Relaxed structures: Ag2InSn

The outermost plane of In on both faces of a (010) film of Ag2InSn was replaced by Al, Sb or Au. The film has 16 atoms in its cell. They relaxed, at the in-plane lattice that an earlier step gave it.

A (010) film of Ag2InSn, about 10 Å thick (on the ordered crystal's own axes), relaxed in PBEsol (VASP):
16
Lattice="6.087 0.0678 0 -0.4315 5.7163 0 0 0 20.3743" pbc="T T F"
In 0.704 3.254 6.268
Sn 3.405 1.36 6.567
Ag 3.976 4.325 6.711
Ag 0.507 0.381 6.793
In 4.84 2.699 8.929
Sn 1.871 4.734 8.858
Ag 1.626 1.812 8.985
Ag 4.721 5.586 9.154
Ag 0.934 0.198 11.221
In 0.816 3.085 11.445
Ag 4.03 3.972 11.39
Sn 3.785 1.05 11.516
Ag 5.148 5.403 13.582
Ag 1.68 1.459 13.663
Sn 2.251 4.424 13.807
In 4.952 2.53 14.106

A (010) film of Ag2InSn, about 10 Å thick (on the ordered crystal's own axes), with Al for the outermost In, relaxed in PBEsol (VASP):
16
Lattice="6.087 0.0678 0 -0.4315 5.7163 0 0 0 20.8391" pbc="T T F"
Sn 3.194 1.386 6.77
Ag 0.075 0.408 6.85
Al -0.091 3.133 6.879
Ag 3.653 4.347 7.021
Sn 1.435 4.805 8.795
Ag 1.083 1.873 8.993
In 4.15 2.633 9.387
Ag 4.548 5.574 9.465
Ag 1.107 0.21 11.374
In 1.505 3.151 11.452
Ag 4.572 3.911 11.846
Sn 4.221 0.979 12.044
Ag 2.003 1.437 13.818
Al 5.747 2.651 13.96
Ag 5.581 5.376 13.989
Sn 2.462 4.398 14.069

A (010) film of Ag2InSn, about 10 Å thick (on the ordered crystal's own axes), with Sb for the outermost In, relaxed in PBEsol (VASP):
16
Lattice="6.087 0.0678 0 -0.4315 5.7163 0 0 0 20.8391" pbc="T T F"
Sb 0.132 3.198 6.587
Sn 3.259 1.316 6.817
Ag 0.021 0.386 6.945
Ag 3.651 4.259 7.062
Sn 1.499 4.846 8.812
Ag 1.117 1.926 9.009
In 4.246 2.598 9.357
Ag 4.557 5.524 9.511
Ag 1.099 0.26 11.328
In 1.41 3.186 11.482
Ag 4.538 3.858 11.83
Sn 4.157 0.938 12.027
Ag 2.004 1.525 13.777
Ag 5.635 5.398 13.894
Sn 2.396 4.469 14.022
Sb 5.524 2.586 14.252

A (010) film of Ag2InSn, about 10 Å thick (on the ordered crystal's own axes), with Au for the outermost In, relaxed in PBEsol (VASP):
16
Lattice="6.087 0.0678 0 -0.4315 5.7163 0 0 0 20.8391" pbc="T T F"
Sn 2.128 2.878 6.516
Ag 3.406 5.4 6.908
Ag 0.165 0.996 7.167
Au 5.784 3.94 7.313
In 3.925 2.364 8.82
Sn 1.623 5.221 9.008
Ag 4.683 5.46 9.42
Ag 0.903 2.406 9.525
Ag 4.752 3.379 11.314
Ag 0.973 0.324 11.419
Sn 4.033 0.563 11.831
In 1.73 3.42 12.019
Au -0.128 1.844 13.526
Ag 5.491 4.788 13.672
Ag 2.25 0.384 13.931
Sn 3.528 2.906 14.323
